Relaxed structures: Ge2SSe

Sheets with different numbers of (001) layers were taken from layered Ge2SSe, stacked as in the bulk. Indices refer to the conventional cell of the ordered crystal (P21/m). Each sheet stands free in vacuum, and its atoms and in-plane lattice relaxed.

A sheet of Ge2SSe (P21/m), 1 layer, relaxed in rev-vdW-DF2 (VASP):
4
Lattice="3.8312 0 0 0 4.2842 0 0 0 15.7275" pbc="T T F"
Ge 0.958 3.758 6.609
S 2.873 2.127 6.74
Ge 2.873 1.756 9.111
Se 0.958 4.255 9.113

A sheet of Ge2SSe (P21/m), 2 layers, relaxed in rev-vdW-DF2 (VASP):
8
Lattice="3.7968 0 0 0 4.345 0 0 0 21.2868" pbc="T T F"
Ge 0.949 3.845 6.559
S 2.848 2.234 6.809
Se 0.949 0.042 9.055
Ge 2.848 1.807 9.2
Ge 0.949 2.656 12.087
Se 2.848 0.076 12.232
S 0.949 2.229 14.478
Ge 2.848 0.618 14.728

A sheet of Ge2SSe (P21/m), 3 layers, relaxed in rev-vdW-DF2 (VASP):
12
Lattice="3.7951 0 0 0 4.3468 0 0 0 26.4793" pbc="T T F"
Ge 0.949 3.83 6.546
S 2.846 2.219 6.797
Se 0.949 0.025 9.044
Ge 2.846 1.792 9.189
Ge 0.949 2.686 12.062
Se 2.846 0.089 12.251
S 0.949 2.253 14.471
Ge 2.846 0.666 14.78
Ge 0.949 3.887 17.292
S 2.846 2.282 17.544
Se 0.949 0.106 19.824
Ge 2.846 1.87 19.929

A sheet of Ge2SSe (P21/m), 4 layers, relaxed in rev-vdW-DF2 (VASP):
16
Lattice="3.7938 0 0 0 4.346 0 0 0 32.0386" pbc="T T F"
Ge 0.948 3.849 6.553
S 2.845 2.239 6.805
Se 0.948 0.047 9.051
Ge 2.845 1.815 9.198
Ge 0.948 2.71 12.062
Se 2.845 0.112 12.253
S 0.948 2.275 14.473
Ge 2.845 0.687 14.783
Ge 0.948 3.894 17.255
S 2.845 2.307 17.566
Se 0.948 0.123 19.786
Ge 2.845 1.872 19.976
Ge 0.948 2.767 22.84
Se 2.845 0.188 22.988
S 0.948 2.343 25.233
Ge 2.845 0.732 25.486
